Relaxed structures: CdS

In CdS, one S atom in 16 was replaced by N, Cl or Se. All runs used one cell of 32 atoms, in which the atoms and the lattice relaxed.

N substituting for S in CdS (F-43m), 1 in 16, relaxed in PBEsol (VASP):
{"group": "I-43m", "cell": {"a": 11.559}, "sites": [["Cd", "8c", 0.1082, 0.1082, 0.1082], ["Cd", "24g", 0.1256, 0.3732, 0.3732], ["N", "2a", 0, 0, 0], ["S", "6b", 0, 0, 0.5], ["S", "24g", 0.0024, 0.2461, 0.2461]]}

Cl substituting for S in CdS (F-43m), 1 in 16, relaxed in PBEsol (VASP):
{"group": "I-43m", "cell": {"a": 11.745}, "sites": [["Cd", "8c", 0.1356, 0.1356, 0.1356], ["Cd", "24g", 0.1232, 0.3753, 0.3753], ["Cl", "2a", 0, 0, 0], ["S", "6b", 0, 0, 0.5], ["S", "24g", 0.0023, 0.2504, 0.7496]]}
